Relaxed structures: In3AlAs4

In In3AlAs4, every In atom was replaced by Ga or Sb. Each began in the structure of In3AlAs4, and the atoms and the lattice relaxed within its symmetry.

In3AlAs4 (Pmm2), relaxed in LDA (SIESTA):
{"group": "Pmm2", "cell": {"a": 4.202, "b": 8.405, "c": 5.942}, "sites": [["Al", "1d", 0.5, 0.5, 0.7496], ["As", "1a", 0, 0, 0.0085], ["As", "1b", 0, 0.5, 0.9713], ["As", "2h", 0.5, 0.2627, 0.5105], ["In", "1c", 0.5, 0, 0.7498], ["In", "2g", 0, 0.2585, 0.2499]]}

Ga3AlAs4 (Pmm2), relaxed in PBE (GPAW) (doubtful):
{"group": "Pmm2", "cell": {"a": 4.074, "b": 8.147, "c": 5.758}, "sites": [["Al", "1d", 0.5, 0.5, 0.7507], ["As", "1a", 0, 0, 0.0001], ["As", "1b", 0, 0.5, 0.9974], ["As", "2h", 0.5, 0.2513, 0.5011], ["Ga", "1c", 0.5, 0, 0.7495], ["Ga", "2g", 0, 0.2503, 0.25]]}

Ga3AlAs4 (Pmm2), relaxed in LDA (SIESTA):
{"group": "Pmm2", "cell": {"a": 3.989, "b": 7.977, "c": 5.638}, "sites": [["Al", "1d", 0.5, 0.5, 0.7513], ["As", "1a", 0, 0, 0.9991], ["As", "1b", 0, 0.5, 0], ["As", "2h", 0.5, 0.2504, 0.5004], ["Ga", "1c", 0.5, 0, 0.749], ["Ga", "2g", 0, 0.2494, 0.25]]}

Sb3AlAs4 (Pmm2), relaxed in PBEsol (VASP):
{"group": "Pmm2", "cell": {"a": 4.023, "b": 11.178, "c": 4.202}, "sites": [["Al", "1d", 0.5, 0.5, 0.6943], ["As", "1a", 0, 0, 0.0938], ["As", "1b", 0, 0.5, 0.0612], ["As", "2h", 0.5, 0.2665, 0.5886], ["Sb", "1c", 0.5, 0, 0.6576], ["Sb", "2g", 0, 0.256, 0.1579]]}

Sb3AlAs4 (Pmm2), relaxed in LDA (SIESTA):
{"group": "Pmm2", "cell": {"a": 4.018, "b": 11.173, "c": 4.202}, "sites": [["Al", "1d", 0.5, 0.5, 0.6941], ["As", "1a", 0, 0, 0.094], ["As", "1b", 0, 0.5, 0.0557], ["As", "2h", 0.5, 0.2676, 0.589], ["Sb", "1c", 0.5, 0, 0.6591], ["Sb", "2g", 0, 0.256, 0.1596]]}

Sb3AlAs4 (Pmm2), held on the lattice of In3AlAs4, relaxed in PBE (GPAW):
{"group": "Pmm2", "cell": {"a": 4.287, "b": 8.572, "c": 6.051}, "sites": [["Al", "1d", 0.5, 0.5, 0.6659], ["As", "1a", 0, 0, 0.1259], ["As", "1b", 0, 0.5, 0.8673], ["As", "2h", 0.5, 0.2332, 0.5054], ["Sb", "1c", 0.5, 0, 0.8479], ["Sb", "2g", 0, 0.3174, 0.2411]]}

Sb3AlAs4 (Pmm2), held on the lattice of In3AlAs4, relaxed in PBEsol (VASP):
{"group": "Pmm2", "cell": {"a": 4.232, "b": 8.467, "c": 5.976}, "sites": [["Al", "1d", 0.5, 0.5, 0.6576], ["As", "1a", 0, 0, 0.1351], ["As", "1b", 0, 0.5, 0.8625], ["As", "2h", 0.5, 0.2277, 0.5058], ["Sb", "1c", 0.5, 0, 0.8538], ["Sb", "2g", 0, 0.3187, 0.2397]]}

Sb3AlAs4 (Pmm2), held on the lattice of In3AlAs4, relaxed in LDA (SIESTA):
{"group": "Pmm2", "cell": {"a": 4.207, "b": 8.417, "c": 5.925}, "sites": [["Al", "1d", 0.5, 0.5, 0.6562], ["As", "1a", 0, 0, 0.1405], ["As", "1b", 0, 0.5, 0.8575], ["As", "2h", 0.5, 0.2271, 0.5072], ["Sb", "1c", 0.5, 0, 0.8562], ["Sb", "2g", 0, 0.3198, 0.2376]]}
